Relaxed structures: Cd2Hg3S2Te3

Films of Cd2Hg3S2Te3 with (11-20) faces were cut to different thicknesses. Each has the bulk's composition, and bare surfaces. Indices refer to the conventional cell of the ordered crystal (R3m). The in-plane lattice was held at the bulk's, and all atoms relaxed.

Cd2Hg3S2Te3 (R3m), relaxed in PBEsol:
{"group": "R3m", "cell": {"a": 4.414, "c": 54.079}, "sites": [["Cd", "3a", 0, 0, 0.008], ["Cd", "3a", 0, 0, 0.3997], ["Hg", "3a", 0, 0, 0.1979], ["Hg", "3a", 0, 0, 0.6032], ["Hg", "3a", 0, 0, 0.792], ["S", "3a", 0, 0, 0.0545], ["S", "3a", 0, 0, 0.4464], ["Te", "3a", 0, 0, 0.2494], ["Te", "3a", 0, 0, 0.6546], ["Te", "3a", 0, 0, 0.8443]]}

The (11-20) surface of Cd2Hg3S2Te3 (R3m), 4.4 Å film, relaxed in r2SCAN:
20
Lattice="18.3669 -0.003 0 -1.0811 7.6466 0 0 0 15.2072" pbc="T T F"
Te 17.19 1.485 6.076
Te 9.537 2.594 6.112
Te 12.842 5.877 6.069
S 2.01 4.522 6.619
S 5.146 7.369 6.601
Hg 14.761 0.659 7.197
Hg 7.078 2.04 7.231
Hg 10.404 5.048 7.151
Cd -0.27 3.805 7.328
Cd 2.869 6.731 7.361
Cd 3.41 2.908 7.846
Cd -0.811 7.628 7.879
Hg 14.22 4.482 8.01
Hg 6.537 5.863 7.976
Hg 10.945 1.225 8.056
S 2.55 0.699 8.588
S 5.686 3.546 8.607
Te 13.382 2.054 9.138
Te 16.65 5.308 9.131
Te 8.997 6.417 9.095

The (11-20) surface of Cd2Hg3S2Te3 (R3m), 4.4 Å film, relaxed in PBEsol:
20
Lattice="18.2056 0 0 -1.0704 7.5706 0 0 0 15.2072" pbc="T T F"
Te 17.052 1.474 6.085
Te 9.44 2.581 6.126
Te 12.732 5.821 6.085
S 2.004 4.473 6.597
S 5.1 7.283 6.587
Hg 14.641 0.657 7.195
Hg 6.996 2.003 7.229
Hg 10.309 5.011 7.154
Cd -0.257 3.775 7.326
Cd 2.839 6.668 7.356
Cd 3.374 2.882 7.851
Cd -0.792 7.561 7.882
Hg 14.106 4.442 8.012
Hg 6.461 5.788 7.979
Hg 10.844 1.225 8.053
S 2.54 0.688 8.61
S 5.635 3.498 8.62
Te 13.267 2.036 9.123
Te 16.517 5.259 9.122
Te 8.905 6.366 9.081

The (11-20) surface of Cd2Hg3S2Te3 (R3m), 6.6 Å film, relaxed in r2SCAN:
30
Lattice="18.3669 -0.003 0 -1.0811 7.6466 0 0 0 17.4144" pbc="T T F"
Te 12.994 5.718 6.133
Te 17.539 1.178 6.164
Te 9.518 2.564 6.162
S 2.263 4.342 6.595
S 5.156 7.298 6.558
Hg 10.39 5.118 6.836
Hg 14.927 0.637 6.881
Cd -0.109 3.735 6.927
Hg 6.959 2.001 7.036
Cd 2.81 6.702 7.083
Cd 0.117 0.293 8.707
S 2.687 0.602 8.707
Hg 10.43 1.745 8.707
Te 13.338 2.028 8.707
Cd 3.182 3.193 8.707
S 5.726 3.519 8.707
Hg 13.758 4.888 8.707
Te 16.69 5.179 8.707
Hg 6.065 6.171 8.707
Te 8.891 6.54 8.707
Cd 2.81 6.702 10.331
Hg 6.959 2.001 10.378
Hg 14.927 0.637 10.534
Cd -0.109 3.735 10.487
Hg 10.39 5.118 10.578
S 2.263 4.342 10.82
S 5.156 7.298 10.857
Te 17.539 1.178 11.251
Te 9.518 2.564 11.253
Te 12.994 5.718 11.282

The (11-20) surface of Cd2Hg3S2Te3 (R3m), 6.6 Å film, relaxed in PBEsol:
30
Lattice="18.2056 0 0 -1.0704 7.5706 0 0 0 17.4144" pbc="T T F"
Te 17.379 1.171 6.185
Te 9.434 2.529 6.186
Te 12.882 5.659 6.156
S 2.25 4.294 6.598
S 5.118 7.224 6.568
Hg 14.784 0.629 6.899
Hg 10.298 5.059 6.856
Cd -0.105 3.698 6.958
Hg 6.891 1.987 7.063
Cd 2.793 6.632 7.113
Cd 0.112 0.317 8.707
S 2.66 0.603 8.707
Hg 10.36 1.711 8.707
Te 13.218 2.027 8.707
Cd 3.142 3.169 8.707
S 5.668 3.496 8.707
Hg 13.671 4.841 8.707
Te 16.546 5.153 8.707
Hg 6.008 6.112 8.707
Te 8.811 6.476 8.707
Cd 2.793 6.632 10.302
Hg 6.891 1.987 10.351
Hg 14.784 0.629 10.515
Cd -0.105 3.698 10.457
Hg 10.298 5.059 10.559
S 2.25 4.294 10.816
S 5.118 7.224 10.846
Te 17.379 1.171 11.229
Te 9.434 2.529 11.228
Te 12.882 5.659 11.259

The (11-20) surface of Cd2Hg3S2Te3 (R3m), 8.8 Å film, relaxed in r2SCAN:
40
Lattice="18.3669 -0.003 0 -1.0811 7.6466 0 0 0 19.6216" pbc="T T F"
Te 12.894 5.777 5.945
Te 17.514 1.23 6.044
Te 9.332 2.645 6.008
S 2.259 4.415 6.647
S 5.13 7.408 6.62
Hg 10.387 5.061 6.949
Hg 14.973 0.574 6.954
Cd -0.077 3.7 7.051
Hg 6.931 2.088 7.332
Cd 2.861 6.713 7.368
Hg 10.734 1.373 8.004
Hg 14.009 4.517 8.131
Hg 6.323 5.989 8.278
Cd 0.178 0.246 8.469
Cd 3.223 3.186 8.62
Te 13.397 1.887 8.827
Te 16.726 5.167 8.794
S 2.687 0.63 8.874
S 5.724 3.564 8.925
Te 9.01 6.445 8.913
Te 9.551 2.622 10.708
S 2.146 4.453 10.747
S 5.183 7.387 10.697
Te 17.267 1.344 10.827
Te 12.857 5.71 10.794
Cd 2.682 7.009 11.001
Cd -0.363 4.07 11.153
Hg 6.863 2.165 11.344
Hg 14.549 0.693 11.491
Hg 10.194 5.196 11.617
Cd 3.402 2.89 12.253
Hg 6.391 5.911 12.289
Cd -0.618 7.523 12.57
Hg 10.928 1.238 12.673
Hg 14.433 4.398 12.668
S 2.8 0.591 12.975
S 5.671 3.585 13.002
Te 16.973 5.054 13.577
Te 8.792 6.468 13.614
Te 13.434 1.954 13.676

The (11-20) surface of Cd2Hg3S2Te3 (R3m), 8.8 Å film, relaxed in PBEsol:
40
Lattice="18.2056 0 0 -1.0704 7.5706 0 0 0 19.6216" pbc="T T F"
Te 12.812 5.689 6.005
Te 17.369 1.224 6.061
Te 9.274 2.587 6.059
S 2.247 4.35 6.668
S 5.104 7.297 6.659
Hg 14.843 0.563 6.943
Hg 10.308 4.999 6.948
Cd -0.079 3.659 7.092
Hg 6.877 2.042 7.329
Cd 2.843 6.629 7.393
Hg 10.589 1.434 8.181
Hg 13.852 4.601 8.317
Hg 6.221 5.938 8.412
Cd 0.178 0.258 8.471
Cd 3.18 3.141 8.644
Te 13.296 1.904 8.797
Te 16.596 5.135 8.822
S 2.667 0.612 8.88
S 5.673 3.489 8.936
Te 8.934 6.371 8.903
Te 9.469 2.585 10.719
S 2.132 4.397 10.742
S 5.138 7.274 10.686
Te 17.131 1.35 10.799
Te 12.761 5.689 10.825
Cd 2.645 6.926 10.978
Hg 6.757 2.153 11.21
Cd -0.357 4.043 11.151
Hg 14.387 0.816 11.304
Hg 10.054 5.219 11.441
Cd 3.378 2.844 12.229
Hg 6.342 5.827 12.293
Cd -0.614 7.445 12.529
Hg 10.843 1.214 12.674
Hg 14.308 4.348 12.679
S 2.782 0.565 12.953
S 5.64 3.511 12.963
Te 13.347 1.903 13.617
Te 16.834 5.009 13.561
Te 8.739 6.372 13.562
